Relaxed structures: Fe3Pd5

A uniaxial stress strained Fe3Pd5 along [100]. Positive strain is tensile. Indices refer to the conventional cell of the ordered crystal (P4/mmm). On the cubic axes of the simpler crystal in which Fe and Pd aren't told apart, [100] is of the type <110>. The atoms and the rest of the lattice relaxed, so that the only stress is the imposed one.

Fe3Pd5 (P4/mmm), -0.8% uniaxial strain along [100], spin-polarized, relaxed in PBEsol (VASP):
{"group": "Pmmm", "cell": {"a": 2.68, "b": 2.701, "c": 14.929}, "sites": [["Fe", "1a", 0, 0, 0], ["Fe", "2t", 0.5, 0.5, 0.377], ["Pd", "1c", 0, 0, 0.5], ["Pd", "2q", 0, 0, 0.2573], ["Pd", "2t", 0.5, 0.5, 0.1194]]}

Fe3Pd5 (P4/mmm), -1.6% uniaxial strain along [100], spin-polarized, relaxed in PBEsol (VASP):
{"group": "Pmmm", "cell": {"a": 2.659, "b": 2.7, "c": 15.004}, "sites": [["Fe", "1a", 0, 0, 0], ["Fe", "2t", 0.5, 0.5, 0.3771], ["Pd", "1c", 0, 0, 0.5], ["Pd", "2q", 0, 0, 0.2573], ["Pd", "2t", 0.5, 0.5, 0.1195]]}

Fe3Pd5 (P4/mmm), -2.4% uniaxial strain along [100], spin-polarized, relaxed in PBEsol (VASP):
{"group": "Pmmm", "cell": {"a": 2.637, "b": 2.699, "c": 15.077}, "sites": [["Fe", "1a", 0, 0, 0], ["Fe", "2t", 0.5, 0.5, 0.3772], ["Pd", "1c", 0, 0, 0.5], ["Pd", "2q", 0, 0, 0.2573], ["Pd", "2t", 0.5, 0.5, 0.1196]]}

Fe3Pd5 (P4/mmm), -2.4% uniaxial strain along [100], other dimensions held, spin-polarized, relaxed in PBEsol (VASP):
{"group": "Pmmm", "cell": {"a": 2.637, "b": 2.702, "c": 14.855}, "sites": [["Fe", "1a", 0, 0, 0], ["Fe", "2t", 0.5, 0.5, 0.3771], ["Pd", "1c", 0, 0, 0.5], ["Pd", "2q", 0, 0, 0.2572], ["Pd", "2t", 0.5, 0.5, 0.1196]]}
